CoCN2 (R-3m)

This crystal was built from MnCN2 (R-3m) by replacing Mn by Co.

The geometry is from r2SCAN (500 eV cutoff) under symmetry constraints. Values from the hybrid HSE06, PBEsol and the machine-learned potential PET-OMat-S follow a separate relaxation.

Computing times, on virtual CPUs of a shared AMD EPYC server
Method | k-points | One run
r2SCAN | 12×12×12 | 80 s on 1 CPU
PBEsol | 12×12×12 | 51 s on 1 CPU
r2SCAN+rVV10 | 12×12×12 | 48 s on 1 CPU
HSE06 | 11×11×11 | 97 s on 8 CPUs
PET-OMat-S | n/a | under 1 s on 1 CPU
One run is the wall time to compute the 8-atom cell from scratch, at fixed geometry with those k-points, plus any analysis of its bands, orbitals and charges, which differs between methods.

The properties listed below are for a state with no moment on Co. The formation energy's elemental references include diamond-cubic C. HSE06 tends to make a metal's bands too wide and its moments too large, so a GGA is often nearer to measurement. The density of states is a broadened average over interpolated bands, and can be 20% or more from the value at the Fermi level itself. A review of the runs doubts the band gap and density of states from r2SCAN, r2SCAN+rVV10 and HSE06, as a missing or small moment may come from starting with too little spin, or none.

The crystal is trigonal (R-3m). Its 8-atom cell in fractional coordinates:
a, b, c = 2.991, 2.991, 9.335 Å; α, β, γ = 90°, 99.22°, 120°
C 0.5 0.75 0.25
C 0.5 0.25 0.75
N 0.4104 0.7052 0.1156
N 0.5896 0.7948 0.3844
N 0.4104 0.2052 0.6156
N 0.5896 0.2948 0.8844
Co 0 0 0
Co 0 0.5 0.5

Method | Formation energy (eV/atom) | Volume per atom (Å³) | Bulk modulus (GPa) | Density of states within 0.4 eV of E_F (states/eV per atom)
r2SCAN | 0.209 | 8.89 | n/a | 0.40
HSE06 | 0.313 | 8.91 | n/a | 0.33
PBEsol | 0.246 | 8.56 | n/a | 0.49
PET-OMat-S | 0.201 | 9.10 | 154 | n/a

It has no band gap in r2SCAN, and the states at the Fermi level are mainly Co d. It has none in HSE06 either. PBEsol+DMFT in the program w2dynamics has no result, as its moments came out too far above those with which the cell was relaxed.

A sample of this composition has been made, with a cell that fits P63/mmc (Krott et al., 2007).

At 0 K, r2SCAN finds no imaginary vibration at the zone centre. In r2SCAN it is unstable against its elements.